Ga4AlAs5 (Imm2)

The starting structure is that of GaAs (F-43m), with 1/5 of the Ga replaced by Al in one ordered arrangement.

GPAW relaxed the cell in PBEsol, with GPAW's PBE PAW data sets, plane waves to 350 eV, Gaussian smearing of 0.02 eV. That geometry also served for the hybrid HSE06@PBE (GPAW). A copy was also relaxed with the machine-learned potential SevenNet-0.

Computing times, on virtual CPUs of a shared server
Method | k-points | One run
PBEsol (GPAW) | 6×6×6 | 4.3 min on 2 CPUs
r2SCAN (VASP) | 6×6×6 | not given
HSE06@PBE (GPAW) | 3×3×3 | 4.5 min on 2 CPUs
SevenNet-0 | n/a | under 1 s on 1 CPU
One run is the wall time to compute the 10-atom cell from scratch, at fixed geometry with those k-points, plus any analysis of its bands, orbitals and charges, which differs between methods.

data_Ga4AlAs5
_symmetry_space_group_name_H-M 'Imm2'
_symmetry_Int_Tables_number 44
_cell_length_a 4.028
_cell_length_b 20.115
_cell_length_c 5.682
_cell_angle_alpha 90
_cell_angle_beta 90
_cell_angle_gamma 90
loop_
_atom_site_label
_atom_site_fract_x
_atom_site_fract_y
_atom_site_fract_z
Al1 0 0 0.0009
Ga1 0 0.2 0.9997
Ga2 0 0.3999 0.0002
As1 0 0.0998 0.7505
As2 0 0.3 0.7497
As3 0.5 0 0.2489

Al has 4 As at 2.46 Å; Ga has 4 As at 2.46 to 2.47 Å.

Property | Method and value
Band gap (eV) | PBEsol gives 0.66, HSE06@PBE gives 1.40
Formation energy (eV/atom) | PBEsol gives −0.331, SevenNet-0 gives −0.381
Volume per atom (Å³) | PBEsol gives 23.02, SevenNet-0 gives 23.73
Bulk modulus (GPa) | SevenNet-0 gives 60
Harmonic-mean electron mass (m_e) | PBEsol gives 0.041
Harmonic-mean hole mass (m_e) | PBEsol gives 0.10

In PBEsol the gap is direct; the valence edge is mainly As p; the conduction edge is mainly As s and Ga s.

The measured band gap is 1.701 eV at 293 K (Papatryfonos et al., 2021; on samples of about this composition whose sites are disordered), while HSE06@PBE gives 1.40 eV.

At 0 K, SevenNet-0 finds no imaginary vibration in a supercell of 80 atoms.